Computed properties of MgSc2ZrO6 (R-3)

MgSc2ZrO6 was derived from MgLa2ZrO6 (R-3) by replacing La by Sc.

How was it computed?
Structure relaxed by r2SCAN in the program VASP. Also run on that structure: the hybrid HSE06 (VASP). Relaxed separately: PBEsol (VASP).

Computing times, on virtual CPUs of a shared Intel Xeon server
Method | k-points | One run
r2SCAN (VASP) | 6×6×6 | 3.9 min on 2 CPUs
PBEsol (VASP) | 6×6×6 | 2.2 min on 1 CPU
r2SCANh (VASP) | 3×3×3 | 4 min on 8 CPUs
HSE06 (VASP) | 3×3×3 | 5.9 min on 8 CPUs
HSE06+BSE (VASP) | 5×5×5 | 8.6 min on 16 CPUs
One run is the wall time to compute the 10-atom cell from scratch, at fixed geometry with those k-points, plus any analysis of its bands, orbitals and charges, which differs between methods. The time of a method with +BSE in its name includes its semilocal bands and screening, but not the run whose gap it borrows.

Optical values are for the mean permittivity over polarisations, from direct transitions, broadened by 0.1 eV or more, and lack excitons, local fields and phonons. They have a k-mesh of their own (10×10×10), which can leave them a few per cent off. For HSE06 they come from the transitions of r2SCAN, all moved by the difference between the direct gaps, which can jump by a few tenths of an eV where that gap changes its k-point or its bands. The onset of absorption is not the band gap. In tests on known crystals, it was typically 23% too low in PBEsol and 8% too low in r2SCAN, but 9% too high with the hybrid HSE06. In tests on transparent crystals, the index at 589 nm was typically 11% too high in PBEsol and 6% too high in r2SCAN, and 3 or 4% off with the hybrid HSE06.

Where are the atoms?
The crystal is trigonal (R-3). Its primitive cell in POSCAR format:
MgSc2ZrO6
1.0
2.7127 -1.5662 4.7827
0 3.1323 4.7827
-2.7127 -1.5662 4.7827
O Mg Zr Sc
6 1 1 2
Direct
0.7839 0.1134 0.3839
0.2161 0.8866 0.6161
0.3839 0.7839 0.1134
0.6161 0.2161 0.8866
0.1134 0.3839 0.7839
0.8866 0.6161 0.2161
0 0 0
0.5 0.5 0.5
0.2004 0.2004 0.2004
0.7996 0.7996 0.7996

What is known of its stability?
At 0 K, the machine-learned potential SevenNet-l3i5 finds no imaginary vibration in a supercell of 80 atoms.

What does the calculation predict?
Band gap (eV): r2SCAN gives 5.05, HSE06 gives 6.25, PBEsol gives 4.56
Formation energy (eV/atom): r2SCAN gives −3.569, PBEsol gives −3.355
Volume per atom (Å³): r2SCAN gives 12.19, PBEsol gives 12.11
Onset of strong absorption (10 per μm), in eV: r2SCAN gives 5.24, HSE06 gives 6.45, PBEsol gives 4.72
Reflectance at 589 nm (%): r2SCAN gives 12.0, HSE06 gives 10.4, PBEsol gives 13.9
Refractive index at 589 nm: r2SCAN gives 2.06, HSE06 gives 1.95, PBEsol gives 2.19

In r2SCAN the valence edge is mainly O p; the conduction edge is mainly Sc d and Zr d. Excitons were added by the Bethe-Salpeter equation (HSE06+BSE, in VASP), on PBEsol bands moved rigidly to the gap of HSE06. In tests, such excitons' binding energies lay up to 35% above those of published calculations. The ions are held still. In a polar crystal their screening weakens the real binding, at times severalfold if it is well under 1 eV. The equation's k-mesh and limited bands can put its refractive index 5% off, or 10% near the absorption edge. HSE06's gap is often 1 to 3 eV too narrow in a wide-gap crystal, and about 1 eV in a thin film, which puts the excitons too low by as much, and an index up to 15% too high. In HSE06+BSE, the lowest direct exciton's binding energy is 0.98 eV, the lowest bright exciton's energy is 5.34 eV, the onset of strong absorption is 5.21 eV and the mean refractive index at 589 nm is 2.10. The binding energy counts from the smallest direct gap, and that exciton is dark or weak.